Relaxed structures: Hf2N2S

Films of Hf2N2S with (11-20) faces were cut to different thicknesses. Each has the bulk's composition, and bare surfaces. Indices refer to the conventional cell of the ordered crystal (P63/mmc). The in-plane lattice was held at the bulk's, and all atoms relaxed.

The (11-20) surface of Hf2N2S (P63/mmc), 3.6 Å film, relaxed in PBEsol (VASP):
20
Lattice="12.6271 0 0 0 6.1613 0 0 0 14.7786" pbc="T T F"
S 3.157 2.482 6.153
S 9.47 3.679 6.153
N 7.09 1.105 6.411
N 11.851 1.105 6.411
N 0.776 5.056 6.411
N 5.538 5.056 6.411
Hf 1.24 0.894 6.747
Hf 5.074 0.894 6.747
Hf 7.553 5.267 6.747
Hf 11.387 5.267 6.747
Hf 7.553 2.187 8.031
Hf 11.387 2.187 8.031
Hf 1.24 3.975 8.031
Hf 5.074 3.975 8.031
N 0.776 1.975 8.368
N 5.538 1.975 8.368
N 7.09 4.186 8.368
N 11.851 4.186 8.368
S 9.47 0.599 8.625
S 3.157 5.563 8.625

The (11-20) surface of Hf2N2S (P63/mmc), 5.3 Å film, relaxed in PBEsol (VASP):
30
Lattice="12.6271 0 0 0 6.1613 0 0 0 16.5573" pbc="T T F"
S 3.157 1.745 5.203
S 9.47 4.417 5.203
Hf 1.288 0.863 6.55
Hf 5.025 0.863 6.55
N 7.085 1.095 6.51
N 11.856 1.095 6.51
N 0.772 5.066 6.51
N 5.542 5.066 6.51
Hf 7.602 5.298 6.55
Hf 11.339 5.298 6.55
S 9.47 0.239 8.279
Hf 7.437 2.023 8.279
Hf 11.504 2.023 8.279
N 1.063 2.058 8.279
N 5.25 2.058 8.279
Hf 1.123 4.139 8.279
Hf 5.19 4.139 8.279
N 7.377 4.103 8.279
N 11.564 4.103 8.279
S 3.157 5.922 8.279
Hf 1.288 0.863 10.008
Hf 5.025 0.863 10.008
N 7.085 1.095 10.047
N 11.856 1.095 10.047
N 0.772 5.066 10.047
N 5.542 5.066 10.047
Hf 7.602 5.298 10.008
Hf 11.339 5.298 10.008
S 3.157 1.745 11.355
S 9.47 4.417 11.355

The (11-20) surface of Hf2N2S (P63/mmc), 7.1 Å film, relaxed in PBEsol (VASP):
40
Lattice="12.6271 0 0 0 6.1613 0 0 0 18.3359" pbc="T T F"
S 3.157 2.083 5.485
S 9.47 4.078 5.485
N 7.133 1.073 6.503
N 11.808 1.073 6.503
N 0.819 5.088 6.503
N 5.494 5.088 6.503
Hf 1.259 0.907 6.595
Hf 5.054 0.907 6.595
Hf 7.573 5.254 6.595
Hf 11.368 5.254 6.595
Hf 7.554 2.044 8.235
Hf 11.387 2.044 8.235
Hf 1.24 4.118 8.235
Hf 5.073 4.118 8.235
S 9.47 0.086 8.298
N 0.904 2.049 8.3
N 5.41 2.049 8.3
N 7.217 4.112 8.3
N 11.723 4.112 8.3
S 3.157 6.076 8.298
N 7.217 1.031 10.036
N 11.723 1.031 10.036
S 3.157 2.995 10.038
S 9.47 3.166 10.038
N 0.904 5.13 10.036
N 5.41 5.13 10.036
Hf 1.24 1.037 10.101
Hf 5.073 1.037 10.101
Hf 7.554 5.124 10.101
Hf 11.387 5.124 10.101
Hf 7.573 2.173 11.741
Hf 11.368 2.173 11.741
Hf 1.259 3.988 11.741
Hf 5.054 3.988 11.741
N 0.819 2.008 11.833
N 5.494 2.008 11.833
N 7.133 4.153 11.833
N 11.808 4.153 11.833
S 9.47 0.997 12.851
S 3.157 5.164 12.851
